Relaxed structures: IrCo2

Hydrostatic pressure was applied to IrCo2. The atoms and the lattice relaxed at each pressure.

IrCo2 (P3m1), at 1.5 GPa, spin-polarized, relaxed in PBE (VASP):
{"group": "P3m1", "cell": {"a": 2.639, "c": 12.262}, "sites": [["Co", "1a", 0, 0, 0.9988], ["Co", "1c", "2/3", "1/3", 0.157], ["Co", "1c", "2/3", "1/3", 0.5011], ["Co", "1c", "2/3", "1/3", 0.842], ["Ir", "1a", 0, 0, 0.33], ["Ir", "1a", 0, 0, 0.6712]]}

IrCo2 (P3m1), at 3 GPa, spin-polarized, relaxed in PBE (VASP):
{"group": "P3m1", "cell": {"a": 2.634, "c": 12.233}, "sites": [["Co", "1a", 0, 0, 0.9988], ["Co", "1c", "2/3", "1/3", 0.1569], ["Co", "1c", "2/3", "1/3", 0.5011], ["Co", "1c", "2/3", "1/3", 0.842], ["Ir", "1a", 0, 0, 0.33], ["Ir", "1a", 0, 0, 0.6712]]}

IrCo2 (P3m1), at 6 GPa, spin-polarized, relaxed in PBE (VASP):
{"group": "P3m1", "cell": {"a": 2.624, "c": 12.178}, "sites": [["Co", "1a", 0, 0, 0.9989], ["Co", "1c", "2/3", "1/3", 0.1567], ["Co", "1c", "2/3", "1/3", 0.501], ["Co", "1c", "2/3", "1/3", 0.8423], ["Ir", "1a", 0, 0, 0.3298], ["Ir", "1a", 0, 0, 0.6713]]}
